Zr3HfAl8 (P3m1)

Zr3HfAl8 was derived from Sc3HfAl8 (P3m1) by replacing Sc by Zr.

r2SCAN: meta-GGA DFT, gave the structure
HSE06: hybrid DFT, at the r2SCAN geometry
PBEsol: plane-wave DFT, relaxed for itself
MACE-MPA-0: machine-learned potential, relaxed for itself

Computing times, on virtual CPUs of a shared AMD EPYC server
Method | k-points | One run
r2SCAN | 7×7×4 | 63 s on 1 CPU
PBEsol | 7×7×4 | 27 s on 1 CPU
r2SCAN+SOC | 7×7×4 | 2 min on 1 CPU
HSE06 | 7×7×4 | 57 s on 6 CPUs
MACE-MPA-0 | n/a | under 1 s on 1 CPU
One run is the wall time to compute the 12-atom cell from scratch, at fixed geometry with those k-points, plus any analysis of its bands, orbitals and charges, which differs between methods.

HSE06 tends to make a metal's bands too wide and its moments too large, so a GGA is often nearer to measurement. The density of states is a broadened average over interpolated bands, and can be 20% or more from the value at the Fermi level itself.

The crystal is trigonal, P3m1 (No. 156), with a = 5.266 Å, c = 8.722 Å. Its sites are Al 1c (2/3, 1/3, 0.434), 1c (2/3, 1/3, 0.934), 3d (0.0080, 0.5040, 0.183), 3d (0.3253, 0.1626, 0.685); Zr 1a (0, 0, 0.998), 1a (0, 0, 0.369), 1b (1/3, 2/3, 0.500); Hf 1b (1/3, 2/3, 0.869).

At 0 K, r2SCAN finds no imaginary vibration in a supercell of 96 atoms.

Property | r2SCAN | HSE06 | PBEsol | MACE-MPA-0
Formation energy (eV/atom) | −0.590 | n/a | −0.527 | −0.512
Volume per atom (Å³) | 17.46 | n/a | 17.23 | 17.63
Bulk modulus (GPa) | n/a | n/a | 121 | 140
Density of states within 0.4 eV of E_F (states/eV per atom) | 0.34 | 0.26 | 0.37 | n/a
Shear modulus (GPa) | n/a | n/a | 94 | 83
Debye temperature from elasticity (K) | n/a | n/a | 533 | 505
Highest phonon at Γ (cm⁻¹) | n/a | n/a | 488 | 424

It has no band gap in r2SCAN, and the states at the Fermi level are mainly Zr d. It has none in HSE06 either.